Crystal record: HfVN2 (Pmmm)

The starting structure is that of ZrTiN2 (P4/mmm), with Ti replaced by V and Zr replaced by Hf.

The geometry is from PBE (VASP, 520 eV cutoff) under symmetry constraints. Values from the machine-learned potential SevenNet-0 follow a separate relaxation.

Computing times, on virtual CPUs of a shared server
Method | k-points | One run
PBE (VASP) | 12×7×7 | 3.7 min on 4 CPUs
SevenNet-0 | n/a | under 1 s on 1 CPU
One run is the wall time to compute the 8-atom cell from scratch, at fixed geometry with those k-points, plus any analysis of its bands, orbitals and charges, which differs between methods.

A machine-learned potential finds that this structure, once disturbed, distorts and gains at least 7 meV per atom. The relaxed crystal lies within 0.1 Å of the higher symmetry P4/mmm. In a test of crystals so near a higher symmetry, about one in twenty had stopped over 1 meV per atom short of its minimum. The density of states is a broadened average over interpolated bands, and can be 20% or more from the value at the Fermi level itself. Bulk HfVN2 was computed with one antiparallel order, which can lower its symmetry. At its relaxed geometry under PBE, the parallel order ends about 175 meV per magnetic atom higher, and no other order was tried.

{"space_group": "Pmmm (No. 47)", "abc_angstrom": [3.099, 3.135, 4.378], "angles": [90, 90, 90], "sites": [["N", "1c", 0, 0, 0.5], ["N", "1f", 0.5, 0.5, 0], ["V", "1h", 0.5, 0.5, 0.5], ["Hf", "1a", 0, 0, 0]]}

Property | Method and value
Formation energy (eV/atom) | PBE gives −1.363, SevenNet-0 gives −1.314
Volume per atom (Å³) | PBE gives 10.63, SevenNet-0 gives 10.52
Bulk modulus (GPa) | SevenNet-0 gives 287
Density of states within 0.4 eV of E_F (states/eV per atom) | PBE gives 0.35

It has no band gap in PBE, and the states at the Fermi level are mainly V d.

At 0 K, SevenNet-0 finds it unstable, with imaginary vibration at the zone centre (down to 213i cm⁻¹).